Relaxed structures: LuVNO

Biaxial strain was applied to LuVNO in the (001) plane. Positive strain is tensile. Indices refer to the conventional cell of the ordered crystal (P4/mmm). The atoms and the rest of the lattice relaxed, so that the only stress is the imposed one.

LuVNO (P4/mmm), spin-polarized, relaxed in PBEsol (GPAW):
{"group": "P4/mmm", "cell": {"a": 3.209, "c": 4.381}, "sites": [["Lu", "1a", 0, 0, 0], ["N", "1c", 0.5, 0.5, 0], ["O", "1b", 0, 0, 0.5], ["V", "1d", 0.5, 0.5, 0.5]]}

LuVNO (P4/mmm), +1.5% biaxial strain in the (001) plane, spin-polarized, relaxed in HSE06 (VASP):
{"group": "P4/mmm", "cell": {"a": 3.302, "c": 4.46}, "sites": [["Lu", "1a", 0, 0, 0], ["N", "1c", 0.5, 0.5, 0], ["O", "1b", 0, 0, 0.5], ["V", "1d", 0.5, 0.5, 0.5]]}

LuVNO (P4/mmm), +1.5% biaxial strain in the (001) plane, spin-polarized, relaxed in PBEsol (GPAW):
{"group": "P4/mmm", "cell": {"a": 3.258, "c": 4.364}, "sites": [["Lu", "1a", 0, 0, 0], ["N", "1c", 0.5, 0.5, 0], ["O", "1b", 0, 0, 0.5], ["V", "1d", 0.5, 0.5, 0.5]]}

LuVNO (P4/mmm), +1.5% biaxial strain in the (001) plane, spin-polarized, relaxed in r2SCAN (VASP):
{"group": "P4/mmm", "cell": {"a": 3.292, "c": 4.442}, "sites": [["Lu", "1a", 0, 0, 0], ["N", "1c", 0.5, 0.5, 0], ["O", "1b", 0, 0, 0.5], ["V", "1d", 0.5, 0.5, 0.5]]}

LuVNO (P4/mmm), +3% biaxial strain in the (001) plane, spin-polarized, relaxed in HSE06 (VASP):
{"group": "P4/mmm", "cell": {"a": 3.351, "c": 4.441}, "sites": [["Lu", "1a", 0, 0, 0], ["N", "1c", 0.5, 0.5, 0], ["O", "1b", 0, 0, 0.5], ["V", "1d", 0.5, 0.5, 0.5]]}

LuVNO (P4/mmm), +3% biaxial strain in the (001) plane, spin-polarized, relaxed in PBEsol (GPAW):
{"group": "P4/mmm", "cell": {"a": 3.306, "c": 4.347}, "sites": [["Lu", "1a", 0, 0, 0], ["N", "1c", 0.5, 0.5, 0], ["O", "1b", 0, 0, 0.5], ["V", "1d", 0.5, 0.5, 0.5]]}

LuVNO (P4/mmm), +3% biaxial strain in the (001) plane, spin-polarized, relaxed in r2SCAN (VASP):
{"group": "P4/mmm", "cell": {"a": 3.341, "c": 4.424}, "sites": [["Lu", "1a", 0, 0, 0], ["N", "1c", 0.5, 0.5, 0], ["O", "1b", 0, 0, 0.5], ["V", "1d", 0.5, 0.5, 0.5]]}

LuVNO (P4/mmm), +4.5% biaxial strain in the (001) plane, spin-polarized, relaxed in HSE06 (VASP):
{"group": "P4/mmm", "cell": {"a": 3.4, "c": 4.422}, "sites": [["Lu", "1a", 0, 0, 0], ["N", "1c", 0.5, 0.5, 0], ["O", "1b", 0, 0, 0.5], ["V", "1d", 0.5, 0.5, 0.5]]}

LuVNO (P4/mmm), +4.5% biaxial strain in the (001) plane, spin-polarized, relaxed in PBEsol (GPAW):
{"group": "P4/mmm", "cell": {"a": 3.354, "c": 4.33}, "sites": [["Lu", "1a", 0, 0, 0], ["N", "1c", 0.5, 0.5, 0], ["O", "1b", 0, 0, 0.5], ["V", "1d", 0.5, 0.5, 0.5]]}

LuVNO (P4/mmm), +4.5% biaxial strain in the (001) plane, spin-polarized, relaxed in r2SCAN (VASP):
{"group": "P4/mmm", "cell": {"a": 3.39, "c": 4.407}, "sites": [["Lu", "1a", 0, 0, 0], ["N", "1c", 0.5, 0.5, 0], ["O", "1b", 0, 0, 0.5], ["V", "1d", 0.5, 0.5, 0.5]]}

LuVNO (P4/mmm), +4.5% biaxial strain in the (001) plane, other dimensions held, spin-polarized, relaxed in HSE06 (VASP):
{"group": "P4/mmm", "cell": {"a": 3.4, "c": 4.481}, "sites": [["Lu", "1a", 0, 0, 0], ["N", "1c", 0.5, 0.5, 0], ["O", "1b", 0, 0, 0.5], ["V", "1d", 0.5, 0.5, 0.5]]}

LuVNO (P4/mmm), +4.5% biaxial strain in the (001) plane, other dimensions held, spin-polarized, relaxed in PBEsol (GPAW):
{"group": "P4/mmm", "cell": {"a": 3.354, "c": 4.381}, "sites": [["Lu", "1a", 0, 0, 0], ["N", "1c", 0.5, 0.5, 0], ["O", "1b", 0, 0, 0.5], ["V", "1d", 0.5, 0.5, 0.5]]}

LuVNO (P4/mmm), +4.5% biaxial strain in the (001) plane, other dimensions held, spin-polarized, relaxed in r2SCAN (VASP):
{"group": "P4/mmm", "cell": {"a": 3.39, "c": 4.461}, "sites": [["Lu", "1a", 0, 0, 0], ["N", "1c", 0.5, 0.5, 0], ["O", "1b", 0, 0, 0.5], ["V", "1d", 0.5, 0.5, 0.5]]}
